Relaxed structures: CdHgZn2S4

The Zn and Hg atoms of CdHgZn2S4 were arranged in different patterns on the sites that they share. All patterns used one cell of 16 atoms with 6 of these sites, and the atoms and the lattice relaxed.

CdHgZn2S4 (P1), Cm order with 46% unlike pairs, relaxed in PBEsol (VASP):
16
Lattice="1.9754 -1.1425 -6.5409 -3.9497 6.831 0.0001 3.9487 6.8305 -0.0007" pbc="T T T"
S 1.975 1.124 -5.56
S 0 4.561 -5.57
S 3.949 4.561 -5.571
S 1.974 7.955 -5.561
Zn 0.001 4.561 -3.262
Zn 3.95 4.561 -3.262
Zn -1.975 7.96 -3.254
Zn 1.974 7.96 -3.255
S 1.975 3.415 -2.584
S 0 6.831 -2.551
S 3.949 6.831 -2.551
S 1.975 10.246 -2.585
Hg 1.974 3.414 -0.076
Hg 1.974 10.244 -0.076
Cd -0.001 6.827 -0.037
Cd 3.948 6.827 -0.037

CdHgZn2S4 (P1), Cm order with 54% unlike pairs, relaxed in PBEsol (VASP):
16
Lattice="1.9691 -1.1219 -6.4573 -3.9376 6.9075 -0.0349 3.9374 6.9074 -0.0353" pbc="T T T"
Zn -0.001 9.201 -6.451
Zn 3.936 9.201 -6.451
S -0.001 4.512 -5.755
S 3.937 4.512 -5.755
S 1.968 1.3 -5.602
S 1.968 8.207 -5.637
Zn 1.971 1.197 -3.277
Zn 1.971 8.105 -3.312
Hg 0 11.501 -3.253
Hg 0 4.593 -3.218
S 0.002 7.051 -2.609
S 3.939 7.051 -2.609
S 1.969 3.297 -2.28
S 1.969 10.204 -2.315
Cd -0.001 0.064 -0.05
Cd -0.001 6.972 -0.085

CdHgZn2S4 (P1), P1 order with 54% unlike pairs, relaxed in PBEsol (VASP):
16
Lattice="1.9619 -1.1355 -6.4571 -3.9374 6.863 -0.0172 3.9773 6.886 -0.0011" pbc="T T T"
Cd 2.028 5.777 -6.429
Zn 0.049 9.194 -6.41
S 1.97 1.275 -5.817
S 0.004 4.464 -5.747
S 2.006 8.162 -5.61
S 3.962 4.472 -5.493
Hg 1.954 1.195 -3.276
Zn 2.001 8.064 -3.284
Hg -0.02 4.521 -3.209
Zn 0.027 11.423 -3.194
S 3.853 6.822 -2.566
S 0.143 6.946 -2.486
S 1.881 10.233 -2.378
S 2.109 3.517 -2.256
Cd 3.929 6.873 -0.044
Zn 1.981 10.299 -0.045
